Relaxed structures: Cu10Sn3

In Cu10Sn3, one Sn atom in 6 was replaced by Ge, As or Cd. All runs used one cell of 26 atoms, in which the atoms and the lattice relaxed.

Ge substituting for Sn in Cu10Sn3 (P63/m), 1 in 6, relaxed in r2SCAN:
26
Lattice="7.2142 -0.0464 0 -3.6473 6.3211 0 0 0 7.8083" pbc="T T T"
Cu 4.798 0.221 0.537
Cu 1.293 2.079 0.541
Cu 4.692 4.01 0.515
Cu -0.021 4.22 0.491
Ge -1.046 2.108 1.807
Cu 3.625 2.106 1.807
Sn 2.371 4.459 1.807
Sn -1.438 6.205 1.807
Cu 4.798 0.221 3.077
Cu 1.293 2.079 3.072
Cu 4.692 4.01 3.098
Cu -0.021 4.22 3.122
Cu -3.625 6.289 3.785
Cu -1.101 2.227 4.314
Cu 3.564 2.062 4.359
Cu 2.183 4.189 4.418
Cu -1.148 6.1 4.421
Sn 5.006 0.101 5.711
Sn 1.184 1.801 5.711
Cu -0.031 4.143 5.711
Sn 4.569 4.222 5.711
Cu 2.183 4.189 7.004
Cu -1.148 6.1 7.001
Cu 3.564 2.062 7.062
Cu -1.101 2.227 7.108
Cu -3.625 6.289 7.637

Ge substituting for Sn in Cu10Sn3 (P63/m), 1 in 6, relaxed in PBEsol:
26
Lattice="7.1727 -0.047 0 -3.627 6.2863 0 0 0 7.7849" pbc="T T T"
Cu 4.76 0.221 0.531
Cu 1.297 2.07 0.536
Cu 4.662 3.981 0.509
Cu -0.022 4.195 0.493
Ge -1.017 2.065 1.801
Cu 3.603 2.093 1.801
Sn 2.361 4.453 1.801
Sn -1.449 6.164 1.801
Cu 4.76 0.221 3.072
Cu 1.297 2.07 3.067
Cu 4.662 3.981 3.093
Cu -0.022 4.195 3.11
Cu -3.607 6.258 3.758
Cu 3.545 2.053 4.349
Cu -1.092 2.22 4.298
Cu 2.162 4.166 4.402
Cu -1.136 6.063 4.404
Sn 4.994 0.106 5.694
Sn 1.173 1.774 5.694
Cu -0.035 4.119 5.694
Sn 4.525 4.217 5.694
Cu 3.545 2.053 7.039
Cu 2.162 4.166 6.986
Cu -1.136 6.063 6.983
Cu -1.092 2.22 7.089
Cu -3.607 6.258 7.629

As substituting for Sn in Cu10Sn3 (P63/m), 1 in 6, relaxed in r2SCAN:
26
Lattice="7.2367 -0.0438 0 -3.6563 6.3411 0 0 0 7.8112" pbc="T T T"
Cu 4.792 0.212 0.53
Cu 1.327 2.086 0.527
Cu 4.69 4.029 0.51
Cu -0.019 4.243 0.473
Cu 3.611 2.115 1.807
As -1.082 2.166 1.807
Sn 2.362 4.489 1.807
Sn -1.47 6.224 1.807
Cu 4.792 0.212 3.085
Cu 1.327 2.086 3.088
Cu 4.69 4.029 3.105
Cu -0.019 4.243 3.141
Cu 3.601 6.26 3.824
Cu -1.098 2.236 4.339
Cu 3.593 2.062 4.372
Cu 2.204 4.188 4.42
Cu -1.146 6.123 4.424
Sn 5.035 0.091 5.713
Sn 1.196 1.804 5.713
Cu -0.015 4.161 5.713
Sn 4.597 4.233 5.713
Cu 2.204 4.188 7.006
Cu -1.146 6.123 7.002
Cu 3.593 2.062 7.054
Cu -1.098 2.236 7.087
Cu 3.601 6.26 7.602

As substituting for Sn in Cu10Sn3 (P63/m), 1 in 6, relaxed in PBEsol:
26
Lattice="7.194 -0.0397 0 -3.6313 6.2981 0 0 0 7.7919" pbc="T T T"
Cu 4.754 0.213 0.525
Cu 1.329 2.075 0.523
Cu 4.666 3.995 0.505
Cu -0.017 4.21 0.477
As -1.041 2.106 1.803
Cu 3.595 2.099 1.803
Sn 2.358 4.475 1.803
Sn -1.477 6.173 1.803
Cu 4.754 0.213 3.081
Cu 1.329 2.075 3.083
Cu 4.666 3.995 3.101
Cu -0.017 4.21 3.129
Cu -3.614 6.269 3.782
Cu -1.088 2.229 4.329
Cu 3.574 2.057 4.36
Cu 2.184 4.167 4.405
Cu -1.132 6.082 4.408
Sn 5.021 0.102 5.699
Sn 1.188 1.778 5.699
Cu -0.02 4.137 5.699
Sn 4.551 4.236 5.699
Cu 3.574 2.057 7.038
Cu 2.184 4.167 6.992
Cu -1.132 6.082 6.989
Cu -1.088 2.229 7.069
Cu -3.614 6.269 7.615

Cd substituting for Sn in Cu10Sn3 (P63/m), 1 in 6, relaxed in r2SCAN:
26
Lattice="7.2327 0.0055 0 -3.6116 6.2473 0 0 0 7.9267" pbc="T T T"
Cu 4.739 0.172 0.508
Cu 1.4 2.065 0.511
Cu 4.708 4.018 0.514
Cu -0.005 4.148 0.457
Cd -0.952 1.964 1.834
Cu 3.638 2.086 1.834
Sn 2.374 4.426 1.834
Sn -1.411 6.102 1.834
Cu 4.739 0.172 3.16
Cu 1.4 2.065 3.157
Cu 4.708 4.018 3.154
Cu -0.005 4.148 3.211
Cu -0.008 0.017 3.786
Cu 3.632 2.085 4.396
Cu -1.088 2.225 4.475
Cu 2.233 4.201 4.477
Cu -1.141 6.073 4.477
Sn 5.018 0.155 5.797
Sn 1.243 1.851 5.797
Cu 0.005 4.175 5.797
Sn 4.6 4.263 5.797
Cu -1.088 2.225 7.119
Cu 2.233 4.201 7.117
Cu -1.141 6.073 7.118
Cu 3.632 2.085 7.198
Cu -0.008 0.017 7.809

Cd substituting for Sn in Cu10Sn3 (P63/m), 1 in 6, relaxed in PBEsol:
26
Lattice="7.1917 0.0051 0 -3.5914 6.213 0 0 0 7.8987" pbc="T T T"
Cu 4.71 0.179 0.504
Cu 1.397 2.056 0.509
Cu 4.682 3.987 0.51
Cu -0.003 4.128 0.464
Cd -0.938 1.945 1.828
Cu 3.616 2.076 1.828
Sn 2.368 4.421 1.828
Sn -1.419 6.066 1.828
Cu 1.397 2.056 3.147
Cu 4.682 3.987 3.145
Cu 4.71 0.179 3.151
Cu -0.003 4.128 3.192
Cu -0.006 0.016 3.769
Cu 3.606 2.073 4.391
Cu -1.081 2.22 4.455
Cu 2.212 4.176 4.458
Cu -1.129 6.032 4.458
Sn 5.007 0.158 5.777
Sn 1.228 1.821 5.777
Cu 0.004 4.15 5.777
Sn 4.561 4.252 5.777
Cu -1.081 2.22 7.099
Cu 2.212 4.176 7.096
Cu -1.129 6.032 7.096
Cu 3.606 2.073 7.163
Cu -0.006 0.016 7.785

Cd substituting for Sn in Cu10Sn3 (P63/m), 1 in 6, relaxed in r2SCAN+rVV10:
26
Lattice="7.2 0.0065 0 -3.5944 6.2183 0 0 0 7.8923" pbc="T T T"
Cu 4.717 0.173 0.506
Cu 1.395 2.058 0.509
Cu 4.689 3.998 0.512
Cu -0.005 4.13 0.459
Cd -0.945 1.95 1.826
Cu 3.621 2.078 1.826
Sn 2.367 4.411 1.826
Sn -1.41 6.075 1.826
Cu 4.717 0.173 3.147
Cu 1.395 2.058 3.143
Cu 4.689 3.998 3.14
Cu -0.005 4.13 3.193
Cu -0.007 0.016 3.771
Cu 3.615 2.076 4.382
Cu -1.084 2.217 4.455
Cu 2.222 4.18 4.457
Cu -1.133 6.045 4.457
Sn 5 0.155 5.772
Sn 1.235 1.838 5.772
Cu 0.005 4.156 5.772
Sn 4.578 4.248 5.772
Cu -1.084 2.217 7.089
Cu 2.222 4.18 7.087
Cu -1.133 6.045 7.088
Cu 3.615 2.076 7.163
Cu -0.007 0.016 7.773
